Relaxed structures: TaNb2VO10

One point defect at a time was put into TaNb2VO10: O vacancy (next to 1 Nb and 1 Ta); V-on-Nb antisite; Ta-on-Nb antisite. The perfect cell has 28 atoms. Its lattice was held, and the atoms relaxed.

A neutral V-on-Nb antisite in TaNb2VO10 (P-4), 28-atom cell, relaxed in PBEsol (Quantum ESPRESSO):
28
Lattice="6.8457 0 4.0545 0 6.8457 4.0545 -6.8457 0 4.0545" pbc="T T T"
O -0.131 1.479 0.983
O 1.615 0.054 3.03
O 0 3.423 3.04
Nb -3.423 0 3.319
V 3.423 0 3.306
Nb 0 3.423 4.824
O 3.423 0 4.929
O -0.02 1.469 5.007
O 0.02 5.377 5.007
O -3.423 0 5.068
O -4.861 3.296 5.157
O -1.984 3.414 5.169
O 1.984 3.432 5.169
O 4.861 3.55 5.157
Ta -0.045 0.001 6.109
V -3.428 3.362 6.114
V 3.428 3.484 6.114
Ta 0.045 6.844 6.109
O -3.379 1.922 7.048
O 3.493 1.989 6.986
O -3.493 4.857 6.986
O 3.379 4.923 7.048
O 1.474 0.093 7.146
O 0 3.423 7.095
O -1.474 6.753 7.146
Nb 0 3.423 8.88
O 0.131 5.367 9.092
O -1.615 6.792 11.139

A neutral Ta-on-Nb antisite in TaNb2VO10 (P-4), 28-atom cell, relaxed in PBEsol (Quantum ESPRESSO):
28
Lattice="6.8457 0 4.0545 0 6.8457 4.0545 -6.8457 0 4.0545" pbc="T T T"
Ta -0.009 0.001 2.027
O 0 3.423 3.035
O 1.487 0.24 3.069
Nb -3.423 0 3.277
Ta 3.423 0 3.273
Nb 0 3.423 4.818
O -0.229 1.489 5.029
O 6.593 1.492 5.032
O 0.229 5.357 5.029
O -3.423 0 5.073
O 3.423 0 5.088
O 1.988 3.242 5.149
O -1.988 3.604 5.149
O -4.858 3.231 5.15
O 4.858 3.615 5.15
V -3.423 3.421 6.082
V 3.423 3.425 6.082
O -3.234 1.981 7.013
O 3.609 1.992 7.015
O -3.609 4.854 7.015
O 3.234 4.865 7.013
O 0 3.423 7.09
O 5.359 6.605 7.124
O 1.486 0.242 7.151
O -1.486 6.604 7.151
Nb 0 3.423 8.872
O 0.253 5.353 9.087
Ta 0.009 6.845 10.136
